Relaxed structures: Ti4Ir3

Films of Ti4Ir3 were cut with (001) or (010) faces. Each has the bulk's composition, and bare surfaces. Indices refer to the conventional cell of the ordered crystal (P-1). On the cubic axes of the simpler crystal in which Ti and Ir aren't told apart, (001) is of the type {321} and (010) is of the type {321}. The in-plane lattice was held at the bulk's, and all atoms relaxed.

Ti4Ir3 (P-1), relaxed in PBEsol:
{"group": "P-1", "cell": {"a": 5.339, "b": 6.762, "c": 6.83, "alpha": 113.3, "beta": 102.49, "gamma": 104.47}, "sites": [["Ir", "2i", 0.142, 0.5688, 0.8546], ["Ir", "2i", 0.316, 0.1547, 0.7287], ["Ir", "2i", 0.4333, 0.7157, 0.5769], ["Ti", "1a", 0, 0, 0], ["Ti", "1d", 0.5, 0, 0], ["Ti", "2i", 0.0692, 0.2802, 0.4311], ["Ti", "2i", 0.1984, 0.8624, 0.2929], ["Ti", "2i", 0.35, 0.4301, 0.1442]]}

The (001) surface of Ti4Ir3 (P-1), 11.7 Å film, relaxed in r2SCAN:
28
Lattice="5.3694 0.0023 0 -1.6964 6.597 0 0 0 23.9276" pbc="T T F"
Ti 0.463 3.591 6.61
Ir 3.055 3.493 6.813
Ti 2.221 1.191 7.286
Ir -0.341 1.325 7.535
Ti 2.328 5.543 8.027
Ir -0.297 5.469 8.242
Ti 4.038 3.147 9.044
Ti 1.37 3.145 9.083
Ti 0.413 0.759 9.862
Ir 3.081 0.768 9.888
Ti 0.474 5.041 10.703
Ir 3.134 5.04 10.709
Ir -0.471 2.674 11.533
Ti 2.201 2.666 11.524
Ir 1.256 0.312 12.394
Ti 3.952 0.322 12.403
Ir 1.324 4.546 13.219
Ti 3.984 4.545 13.224
Ir 3.072 2.22 14.04
Ti 0.372 2.227 14.065
Ti 3.088 6.441 14.845
Ti 0.419 6.438 14.884
Ir -0.615 4.115 15.686
Ti 2.129 4.043 15.9
Ir 1.125 1.661 16.392
Ti 3.932 1.797 16.642
Ir 1.403 6.092 17.115
Ti -1.375 5.992 17.317

The (001) surface of Ti4Ir3 (P-1), 11.7 Å film, relaxed in PBEsol:
28
Lattice="5.3388 0 0 -1.6895 6.5479 0 0 0 23.9276" pbc="T T F"
Ti 0.471 3.563 6.637
Ir 3.058 3.478 6.838
Ti 2.224 1.19 7.324
Ir -0.335 1.311 7.552
Ti 2.311 5.495 8.07
Ir -0.31 5.431 8.247
Ti 1.36 3.123 9.094
Ti 4.019 3.123 9.067
Ti 0.419 0.756 9.878
Ir 3.072 0.76 9.895
Ti 0.468 4.999 10.708
Ir 3.114 5.002 10.715
Ti 2.188 2.644 11.526
Ir -0.471 2.654 11.538
Ir 1.249 0.309 12.39
Ti 3.929 0.319 12.401
Ir 1.314 4.509 13.212
Ti 3.96 4.513 13.22
Ti 0.359 2.207 14.049
Ir 3.045 2.203 14.033
Ti 3.068 6.388 14.834
Ti 0.409 6.388 14.861
Ir -0.601 4.08 15.68
Ti 2.117 4.016 15.858
Ir 1.114 1.652 16.376
Ti 3.893 1.773 16.604
Ir 1.37 6.033 17.09
Ti -1.382 5.948 17.29

The (010) surface of Ti4Ir3 (P-1), 11.5 Å film, relaxed in r2SCAN:
28
Lattice="6.8741 -0.0004 0 -1.1611 5.2423 0 0 0 23.7275" pbc="T T F"
Ti 1.992 2.946 6.576
Ir 2.68 0.445 6.753
Ti 4.742 1.81 7.251
Ir 4.06 4.282 7.482
Ti 0.483 0.602 7.94
Ir -0.032 3.195 8.173
Ti 2.625 2.162 9.006
Ti 2.038 4.792 8.978
Ir 5.347 1.097 9.796
Ti 4.771 3.699 9.784
Ti 0.557 2.541 10.614
Ir -0.027 5.201 10.609
Ti 3.277 1.448 11.424
Ir 2.681 4.053 11.44
Ti 5.955 0.315 12.304
Ir 5.39 2.952 12.287
Ir 1.224 1.805 13.119
Ti 0.64 4.465 13.113
Ir 3.885 0.666 13.932
Ti 3.3 3.307 13.944
Ti 6.033 2.213 14.75
Ti 5.446 4.843 14.722
Ir 1.229 3.811 15.555
Ti 1.875 1.162 15.788
Ir 4.011 2.723 16.246
Ti 3.328 5.196 16.476
Ir 6.552 1.318 16.974
Ti -0.795 4.06 17.152

The (010) surface of Ti4Ir3 (P-1), 11.5 Å film, relaxed in PBEsol:
28
Lattice="6.8293 -0.0012 0 -1.1541 5.2125 0 0 0 23.7275" pbc="T T F"
Ti 1.986 2.923 6.608
Ir 2.66 0.423 6.779
Ti 4.707 1.784 7.292
Ir 4.039 4.257 7.502
Ti 0.486 0.606 7.981
Ir -0.035 3.193 8.18
Ti 2.609 2.153 9.019
Ti 2.027 4.764 9.003
Ir 5.319 1.082 9.804
Ti 4.741 3.668 9.803
Ti 0.559 2.531 10.619
Ir -0.027 5.174 10.613
Ti 3.255 1.44 11.427
Ir 2.661 4.032 11.446
Ti 5.916 0.312 12.3
Ir 5.357 2.932 12.282
Ir 1.215 1.792 13.114
Ti 0.63 4.435 13.109
Ir 3.853 0.67 13.924
Ti 3.276 3.297 13.924
Ti 5.99 2.201 14.724
Ti 5.409 4.811 14.708
Ir 1.223 3.772 15.547
Ti 1.856 1.147 15.747
Ir 3.978 2.708 16.225
Ti 3.31 5.181 16.436
Ir 6.512 1.329 16.948
Ti -0.798 4.043 17.12
